Relaxed structures: Zr6IrSb2

One point defect at a time was put into Zr6IrSb2: Sb-on-Zr antisite (14-fold site); Sb vacancy. The perfect cell has 27 atoms. Its lattice was held, and the atoms relaxed.

Zr6IrSb2 (P31m), relaxed in r2SCAN:
{"group": "P31m", "cell": {"a": 7.865, "c": 3.675}, "sites": [["Ir", "1a", 0, 0, 0.0003], ["Sb", "2b", "1/3", "2/3", 0.5], ["Zr", "3c", 0, 0.2487, 0.5001], ["Zr", "3c", 0, 0.5954, 0.9998]]}

Zr6IrSb2 (P31m), relaxed in PBEsol:
{"group": "P31m", "cell": {"a": 7.794, "c": 3.625}, "sites": [["Ir", "1a", 0, 0, 0.9996], ["Sb", "2b", "1/3", "2/3", 0.5], ["Zr", "3c", 0, 0.4042, 0.0001], ["Zr", "3c", 0, 0.7494, 0.5]]}

Zr6IrSb2 (P31m), relaxed in r2SCAN+SOC:
{"group": "P31m", "cell": {"a": 7.858, "c": 3.68}, "sites": [["Ir", "1a", 0, 0, 0.0003], ["Sb", "2b", "1/3", "2/3", 0.5], ["Zr", "3c", 0, 0.2485, 0.5001], ["Zr", "3c", 0, 0.5958, 0.9999]]}

A neutral Sb-on-Zr antisite (14-fold site) in Zr6IrSb2 (P31m), 27-atom cell, relaxed in r2SCAN:
27
Lattice="7.8646 0 3.6751 -3.9323 6.811 3.6751 -3.9323 -6.811 3.6751" pbc="T T T"
Zr -0.974 -1.686 1.825
Zr 1.947 0.001 1.825
Sb -0.916 1.587 1.795
Zr -3.12 0.096 3.631
Zr 1.476 2.75 3.631
Zr -2.302 3.987 3.55
Zr -2.35 -4.064 3.701
Zr 1.59 -2.754 3.724
Ir 0.05 -0.086 3.746
Zr 4.695 0.003 3.701
Zr 2.957 -5.121 5.531
Sb -0.009 -4.549 5.549
Sb 3.944 -2.267 5.549
Sb -3.864 -2.091 5.491
Zr -0.973 1.686 5.53
Sb -3.927 2.312 5.501
Sb 3.743 2.301 5.491
Sb -0.039 4.556 5.501
Zr -0.956 -1.714 5.564
Zr 1.962 -0.029 5.564
Zr 1.637 -2.835 7.431
Ir -0.014 0.024 7.363
Zr -3.187 0.069 7.369
Zr 1.534 2.795 7.369
Zr -0.999 -1.695 9.147
Zr 1.968 0.017 9.147
Ir 0.06 -0.105 10.945

A neutral Sb-on-Zr antisite (14-fold site) in Zr6IrSb2 (P31m), 27-atom cell, relaxed in PBEsol:
27
Lattice="7.7944 0 3.6249 -3.8972 6.7502 3.6249 -3.8972 -6.7502 3.6249" pbc="T T T"
Zr -0.969 -1.673 1.8
Zr 1.934 0.003 1.8
Sb -0.92 1.594 1.783
Zr -2.29 3.966 3.509
Zr -2.331 -4.038 3.646
Zr 4.662 0 3.646
Zr -3.083 0.087 3.59
Zr 1.467 2.714 3.59
Zr 1.571 -2.721 3.671
Ir 0.05 -0.087 3.706
Zr 2.923 -5.062 5.447
Sb -3.836 -2.093 5.415
Sb -3.894 2.294 5.425
Sb 3.73 2.276 5.415
Sb -0.039 4.52 5.425
Sb -0.011 -4.51 5.474
Sb 3.911 -2.245 5.474
Zr -0.96 -1.714 5.492
Zr 1.964 -0.025 5.492
Zr -0.973 1.685 5.456
Zr 1.617 -2.801 7.324
Ir -0.013 0.023 7.261
Zr -3.156 0.067 7.264
Zr 1.52 2.767 7.264
Zr -1 -1.696 9.017
Zr 1.968 0.018 9.017
Ir 0.056 -0.097 10.786

A neutral Sb-on-Zr antisite (14-fold site) in Zr6IrSb2 (P31m), 27-atom cell, relaxed in r2SCAN+SOC:
27
Lattice="7.858 0 3.68 -3.929 6.8052 3.68 -3.929 -6.8052 3.68" pbc="T T T"
Zr -0.971 -1.682 1.826
Zr 1.942 0 1.826
Sb -0.914 1.583 1.775
Zr -3.109 0.098 3.636
Zr 1.469 2.741 3.636
Zr -2.303 3.989 3.556
Zr -2.348 -4.063 3.704
Zr 1.586 -2.747 3.731
Ir 0.04 -0.069 3.748
Zr 4.693 0.002 3.704
Zr 2.954 -5.116 5.542
Sb -3.857 -2.09 5.499
Sb -3.921 2.311 5.509
Sb 3.738 2.295 5.499
Sb -0.041 4.551 5.509
Sb -0.011 -4.544 5.557
Sb 3.941 -2.263 5.557
Zr -0.951 -1.707 5.57
Zr 1.954 -0.03 5.57
Zr -0.973 1.684 5.552
Zr 1.637 -2.836 7.444
Ir -0.013 0.022 7.38
Zr -3.182 0.069 7.381
Zr 1.531 2.79 7.381
Zr -1 -1.699 9.158
Zr 1.972 0.016 9.158
Ir 0.065 -0.113 10.951

A neutral Sb vacancy in Zr6IrSb2 (P31m), 27-atom cell, relaxed in r2SCAN:
{"group": "R3", "cell": {"a": 13.622, "c": 11.025}, "sites": [["Ir", "9b", 0.0015, 0.3381, 0.9999], ["Sb", "3a", 0, 0, 0.1753], ["Sb", "3a", 0, 0, 0.8261], ["Sb", "9b", 0.0006, 0.667, 0.8332], ["Zr", "9b", 0.0633, 0.8656, 0.0001], ["Zr", "9b", 0.0647, 0.8632, 0.668], ["Zr", "9b", 0.066, 0.8623, 0.3317], ["Zr", "9b", 0.1649, 0.417, 0.8324], ["Zr", "9b", 0.1655, 0.4166, 0.5015], ["Zr", "9b", 0.1686, 0.4212, 0.1662]]}

A neutral Sb vacancy in Zr6IrSb2 (P31m), 27-atom cell, relaxed in PBEsol:
{"group": "R3", "cell": {"a": 13.5, "c": 10.875}, "sites": [["Ir", "9b", 0.0018, 0.3379, 0], ["Sb", "3a", 0, 0, 0.1747], ["Sb", "3a", 0, 0, 0.8271], ["Sb", "9b", 0.0005, 0.667, 0.8332], ["Zr", "9b", 0.0638, 0.8658, 0.0001], ["Zr", "9b", 0.0651, 0.8638, 0.6677], ["Zr", "9b", 0.0664, 0.8629, 0.3319], ["Zr", "9b", 0.1661, 0.4175, 0.8322], ["Zr", "9b", 0.1666, 0.4172, 0.5012], ["Zr", "9b", 0.1707, 0.4229, 0.1666]]}

A neutral Sb vacancy in Zr6IrSb2 (P31m), 27-atom cell, relaxed in r2SCAN+SOC:
{"group": "R3", "cell": {"a": 13.61, "c": 11.04}, "sites": [["Ir", "9b", 0.0014, 0.3379, 0.9999], ["Sb", "3a", 0, 0, 0.1754], ["Sb", "3a", 0, 0, 0.8262], ["Sb", "9b", 0.0005, 0.667, 0.8332], ["Zr", "9b", 0.0635, 0.8657, 0.0002], ["Zr", "9b", 0.065, 0.8633, 0.6681], ["Zr", "9b", 0.0664, 0.8624, 0.3315], ["Zr", "9b", 0.1649, 0.4169, 0.8324], ["Zr", "9b", 0.1655, 0.4166, 0.5015], ["Zr", "9b", 0.1687, 0.4214, 0.1662]]}
